Relaxed structures: HfSe2

The amount of Ga in HfSe2 was varied, by putting it in place of one Hf atom in cells of 27 and 12 atoms. In each cell the atoms and the lattice relaxed.

Ga substituting for Hf in HfSe2 (P-3m1), 11.1% Ga, relaxed in r2SCAN+D3(BJ) (VASP):
{"group": "R-3m", "cell": {"a": 11.209, "c": 18.35}, "sites": [["Ga", "3a", 0, 0, 0], ["Hf", "6c", 0, 0, 0.3326], ["Hf", "18f", 0, 0.3313, 0], ["Se", "18h", 0.1097, 0.2194, 0.9167], ["Se", "18h", 0.1108, 0.5554, 0.9154], ["Se", "18h", 0.1108, 0.2216, 0.5818]]}

Ga substituting for Hf in HfSe2 (P-3m1), 11.1% Ga, relaxed in rev-vdW-DF2 (VASP):
{"group": "R-3m", "cell": {"a": 11.192, "c": 18.286}, "sites": [["Ga", "3a", 0, 0, 0], ["Hf", "6c", 0, 0, 0.3329], ["Hf", "18f", 0, 0.3319, 0], ["Se", "18h", 0.1104, 0.2208, 0.9148], ["Se", "18h", 0.1108, 0.2217, 0.5799], ["Se", "18h", 0.111, 0.5555, 0.9135]]}

Ga substituting for Hf in HfSe2 (P-3m1), 11.1% Ga, relaxed in SCAN+rVV10 (VASP):
{"group": "R-3m", "cell": {"a": 11.19, "c": 18.382}, "sites": [["Ga", "3a", 0, 0, 0], ["Hf", "6c", 0, 0, 0.3328], ["Hf", "18f", 0, 0.3316, 0], ["Se", "18h", 0.11, 0.22, 0.9169], ["Se", "18h", 0.1108, 0.2217, 0.582], ["Se", "18h", 0.111, 0.5555, 0.9156]]}

Ga substituting for Hf in HfSe2 (P-3m1), 25% Ga, relaxed in r2SCAN+D3(BJ) (VASP):
{"group": "C2/m", "cell": {"a": 12.121, "b": 7.434, "c": 8.866, "beta": 133.13}, "sites": [["Ga", "2a", 0, 0, 0], ["Hf", "2b", 0, 0.5, 0], ["Hf", "4f", 0.25, 0.25, 0.5], ["Se", "4i", 0.2042, 0, 0.6673], ["Se", "4i", 0.2087, 0.5, 0.6702], ["Se", "8j", 0.0433, 0.2468, 0.8349]]}

Ga substituting for Hf in HfSe2 (P-3m1), 25% Ga, relaxed in rev-vdW-DF2 (VASP):
{"group": "C2/m", "cell": {"a": 12.114, "b": 7.433, "c": 8.849, "beta": 133.09}, "sites": [["Ga", "2a", 0, 0, 0], ["Hf", "2b", 0, 0.5, 0], ["Hf", "4f", 0.25, 0.25, 0.5], ["Se", "4i", 0.0348, 0.5, 0.3332], ["Se", "4i", 0.0369, 0, 0.3323], ["Se", "8j", 0.2112, 0.2481, 0.1654]]}

Ga substituting for Hf in HfSe2 (P-3m1), 25% Ga, relaxed in LDA (GPAW):
{"group": "C2/m", "cell": {"a": 11.728, "b": 7.292, "c": 8.638, "beta": 132.7}, "sites": [["Ga", "2a", 0, 0, 0], ["Hf", "2b", 0, 0.5, 0], ["Hf", "4f", 0.25, 0.25, 0.5], ["Se", "4i", 0.1988, 0, 0.6675], ["Se", "4i", 0.2026, 0.5, 0.6695], ["Se", "8j", 0.0483, 0.2473, 0.8343]]}

Ga substituting for Hf in HfSe2 (P-3m1), 25% Ga, relaxed in SCAN+rVV10 (VASP):
{"group": "C2/m", "cell": {"a": 12.166, "b": 7.425, "c": 8.86, "beta": 133.19}, "sites": [["Ga", "2a", 0, 0, 0], ["Hf", "2b", 0, 0.5, 0], ["Hf", "4f", 0.25, 0.25, 0.5], ["Se", "4i", 0.0379, 0.5, 0.3335], ["Se", "4i", 0.0398, 0, 0.3316], ["Se", "8j", 0.2077, 0.2473, 0.1646]]}
